Relaxed structures: Co4GeSi3

Shear strain was applied to Co4GeSi3 between [0001] and [11-20]. The strain is the decrease of the right angle between them, in hundredths of a radian. Indices refer to the conventional cell of the ordered crystal (R3). On the cubic axes of the simpler crystal in which Si and Ge aren't told apart, [0001] is of the type <111> and [11-20] is of the type <110>. Only the atoms relaxed in the strained cells.

Co4GeSi3 (R3), +0.75% shear strain between [0001] and [11-20], relaxed in PBEsol (VASP):
8
Lattice="2.5589 -3.1183 -1.8059 2.5824 3.1375 -1.8059 2.5707 0.0096 3.6118" pbc="T T T"
Si 4.264 0.583 -2.154
Co 3.463 -1.549 -1.688
Co 3.48 2.255 -0.511
Ge 2.65 0.009 0
Co 4.997 0.02 0.001
Si 4.255 -2.136 0.586
Si 4.27 1.6 1.569
Co 3.468 -0.667 2.197

Co4GeSi3 (R3), +1.5% shear strain between [0001] and [11-20], relaxed in PBEsol (VASP):
8
Lattice="2.5472 -3.1086 -1.8059 2.5941 3.1472 -1.8059 2.5707 0.0193 3.6118" pbc="T T T"
Si 4.264 0.598 -2.153
Co 3.456 -1.535 -1.689
Co 3.489 2.268 -0.512
Ge 2.651 0.018 -0.001
Co 4.997 0.04 0.003
Si 4.248 -2.121 0.585
Si 4.276 1.617 1.569
Co 3.466 -0.654 2.197

Co4GeSi3 (R3), +2.25% shear strain between [0001] and [11-20], relaxed in PBEsol (VASP):
8
Lattice="2.5355 -3.099 -1.8059 2.6058 3.1568 -1.8059 2.5707 0.0289 3.6118" pbc="T T T"
Si 4.265 0.614 -2.152
Co 3.449 -1.521 -1.689
Co 3.499 2.281 -0.513
Ge 2.651 0.026 -0.001
Co 4.997 0.059 0.004
Si 4.24 -2.106 0.585
Si 4.283 1.634 1.569
Co 3.464 -0.641 2.197
